Relaxed structures: RbSr2BiO5

In RbSr2BiO5, one O atom in 20 (6-fold site) was replaced by N, F or S. All runs used one cell of 36 atoms, in which the atoms and the lattice relaxed.

RbSr2BiO5 (Immm), relaxed in r2SCAN:
{"group": "Immm", "cell": {"a": 4.233, "b": 6.322, "c": 11.594}, "sites": [["Bi", "2c", 0, 0, 0.5], ["O", "2d", 0, 0.5, 0], ["O", "8l", 0, 0.2202, 0.3642], ["Rb", "2a", 0, 0, 0], ["Sr", "4j", 0, 0.5, 0.2222]]}

N substituting for O (6-fold site) in RbSr2BiO5 (Immm), 1 in 20, spin-polarized, relaxed in r2SCAN:
{"group": "Fmmm", "cell": {"a": 8.497, "b": 12.678, "c": 23.242}, "sites": [["Bi", "8c", 0, 0.25, 0.25], ["Bi", "8g", 0.2475, 0, 0], ["N", "4b", 0, 0, 0.5], ["O", "4a", 0, 0, 0], ["O", "8f", 0.25, 0.25, 0.25], ["O", "16m", 0, 0.1397, 0.1825], ["O", "16m", 0, 0.1404, 0.3178], ["O", "32p", 0.2472, 0.1105, 0.0681], ["Rb", "8d", 0.25, 0, 0.25], ["Rb", "8h", 0, 0.2462, 0], ["Sr", "8i", 0, 0, 0.1115], ["Sr", "8i", 0, 0, 0.3873], ["Sr", "16j", 0.25, 0.25, 0.1391]]}

N substituting for O (6-fold site) in RbSr2BiO5 (Immm), 1 in 20, spin-polarized, relaxed in PBEsol:
{"group": "Fmmm", "cell": {"a": 8.478, "b": 12.6, "c": 23.147}, "sites": [["Bi", "8c", 0, 0.25, 0.25], ["Bi", "8g", 0.2487, 0, 0], ["N", "4b", 0, 0, 0.5], ["O", "4a", 0, 0, 0], ["O", "8f", 0.25, 0.25, 0.25], ["O", "16m", 0, 0.1391, 0.1819], ["O", "16m", 0, 0.1398, 0.3184], ["O", "32p", 0.2473, 0.1111, 0.0687], ["Rb", "8d", 0.25, 0, 0.25], ["Rb", "8h", 0, 0.2458, 0], ["Sr", "8i", 0, 0, 0.1113], ["Sr", "8i", 0, 0, 0.3877], ["Sr", "16j", 0.25, 0.25, 0.1393]]}

F substituting for O (6-fold site) in RbSr2BiO5 (Immm), 1 in 20, relaxed in r2SCAN:
{"group": "Fmmm", "cell": {"a": 8.581, "b": 12.676, "c": 23.304}, "sites": [["Bi", "8c", 0, 0.25, 0.25], ["Bi", "8g", 0.2409, 0, 0], ["F", "4b", 0, 0, 0.5], ["O", "4a", 0, 0, 0], ["O", "8f", 0.25, 0.25, 0.25], ["O", "16m", 0, 0.139, 0.317], ["O", "16m", 0, 0.1406, 0.1813], ["O", "32p", 0.2423, 0.1105, 0.431], ["Rb", "8d", 0.25, 0, 0.25], ["Rb", "8h", 0, 0.2487, 0.5], ["Sr", "8i", 0, 0, 0.1129], ["Sr", "8i", 0, 0, 0.3873], ["Sr", "16j", 0.25, 0.25, 0.1398]]}

F substituting for O (6-fold site) in RbSr2BiO5 (Immm), 1 in 20, relaxed in PBEsol:
{"group": "Fmmm", "cell": {"a": 8.573, "b": 12.598, "c": 23.194}, "sites": [["Bi", "8c", 0, 0.25, 0.25], ["Bi", "8g", 0.2412, 0, 0], ["F", "4b", 0, 0, 0.5], ["O", "4a", 0, 0, 0], ["O", "8f", 0.25, 0.25, 0.25], ["O", "16m", 0, 0.1383, 0.3177], ["O", "16m", 0, 0.1401, 0.1805], ["O", "32p", 0.2419, 0.111, 0.4307], ["Rb", "8d", 0.25, 0, 0.25], ["Rb", "8h", 0, 0.2488, 0.5], ["Sr", "8i", 0, 0, 0.1128], ["Sr", "8i", 0, 0, 0.3873], ["Sr", "16j", 0.25, 0.25, 0.1399]]}

S substituting for O (6-fold site) in RbSr2BiO5 (Immm), 1 in 20, relaxed in r2SCAN:
36
Lattice="4.3057 6.3993 0 -4.4779 6.5208 0 -4.3918 0.0608 11.4927" pbc="T T T"
O -1.948 8.238 1.532
O 1.98 4.506 1.608
O -2.131 4.556 1.603
O 1.537 8.203 1.577
Sr -0.175 9.696 2.623
Sr -0.078 3.381 2.668
Sr 2.088 6.459 3.138
Sr -2.227 6.525 3.212
O -4.469 7.985 4.091
O -4.482 5.194 4.167
O -0.118 5.193 4.19
O -0.142 8.003 4.315
O -2.213 0.1 5.711
Rb -2.267 3.332 5.746
Bi -4.487 6.62 5.694
Rb -2.353 9.793 5.744
O -2.299 6.56 5.779
Bi -0.095 6.56 5.796
O -4.534 8.063 7.175
O -0.09 5.134 7.323
O -4.51 5.253 7.3
O -0.077 7.924 7.399
Sr -6.619 6.586 8.279
Sr -2.304 6.52 8.352
Sr -4.47 3.442 8.822
Sr -4.566 9.757 8.867
O -6.522 4.617 9.887
O -2.412 4.567 9.882
O -2.854 8.264 9.913
O -6.34 8.299 9.958
S -4.516 2.412 11.491
Rb -8.093 6.252 11.491
Rb -4.429 6.421 11.491
Bi -2.536 9.596 11.491
Bi -6.593 9.727 11.491
O -4.559 10.164 11.491

S substituting for O (6-fold site) in RbSr2BiO5 (Immm), 1 in 20, relaxed in PBEsol:
36
Lattice="4.2889 6.356 0 -4.4706 6.4835 0 -4.3797 0.0637 11.4476" pbc="T T T"
O -1.937 8.177 1.531
O -2.11 4.532 1.613
O 1.937 4.478 1.618
O 1.509 8.141 1.583
Sr -0.087 3.361 2.649
Sr -0.184 9.634 2.607
Sr 2.082 6.41 3.123
Sr -2.218 6.489 3.21
O -4.48 5.159 4.132
O -4.456 7.947 4.06
O -0.13 5.155 4.162
O -0.172 7.967 4.291
O -2.213 0.096 5.678
Rb -2.268 3.312 5.726
Bi -4.482 6.583 5.668
Rb -2.359 9.731 5.719
O -2.304 6.515 5.767
Bi -0.102 6.52 5.777
O -4.551 8.03 7.154
O -0.1 5.095 7.313
O -4.51 5.219 7.283
O -0.077 7.883 7.385
Sr -6.598 6.553 8.235
Sr -2.298 6.474 8.322
Sr -4.467 3.425 8.796
Sr -4.564 9.698 8.838
O -2.442 4.542 9.827
O -6.489 4.596 9.833
O -6.316 8.24 9.914
O -2.871 8.205 9.862
S -4.514 2.352 11.446
Rb -7.954 6.24 11.446
Rb -4.397 6.384 11.446
Bi -2.537 9.537 11.446
Bi -6.592 9.676 11.446
O -4.558 10.161 11.446
